Crystal record: As8SeS5 (C2/m)

As8SeS5 was derived from Bi4Se3 (R-3m) by replacing 83.3% of the Se by S in an ordered pattern, then replacing Bi by As.

Method
Structure relaxed by r2SCAN+D3(BJ) in the program VASP. Relaxed separately: rev-vdW-DF2 (VASP).

Computing times, on virtual CPUs of a shared Intel Xeon server
Method | k-points | One run
r2SCAN+D3(BJ) (VASP) | 8×5×8 | 4.4 min on 6 CPUs
rev-vdW-DF2 (VASP) | 8×5×8 | 3.4 min on 4 CPUs
mBEEF (VASP) | 8×5×8 | 5.2 min on 4 CPUs
One run is the wall time to compute the 14-atom cell from scratch, at fixed geometry with those k-points, plus any analysis of its bands, orbitals and charges, which differs between methods.

A machine-learned potential finds that this structure, once disturbed, distorts and gains at least 8 meV per atom. The formation energy's elemental references include the S8 molecule.

Properties
Property | Method and value
Formation energy (eV/atom) | r2SCAN+D3(BJ) gives −0.070, rev-vdW-DF2 gives −0.121
Volume per atom (Å³) | r2SCAN+D3(BJ) gives 21.53, rev-vdW-DF2 gives 21.17

It has no band gap in r2SCAN+D3(BJ).

Structure
data_As8SeS5
_symmetry_space_group_name_H-M 'C2/m'
_symmetry_Int_Tables_number 12
_cell_length_a 26.412
_cell_length_b 3.638
_cell_length_c 6.293
_cell_angle_alpha 90
_cell_angle_beta 94.46
_cell_angle_gamma 90
loop_
_atom_site_label
_atom_site_fract_x
_atom_site_fract_y
_atom_site_fract_z
S1 0 0 0
Se1 0 0.5 0.5
S2 0.1151 0 0.7062
S3 0.618 0 0.2054
As1 0.2244 0 0.0747
As2 0.2755 0 0.4247
As3 0.4359 0 0.1411
As4 0.067 0 0.3538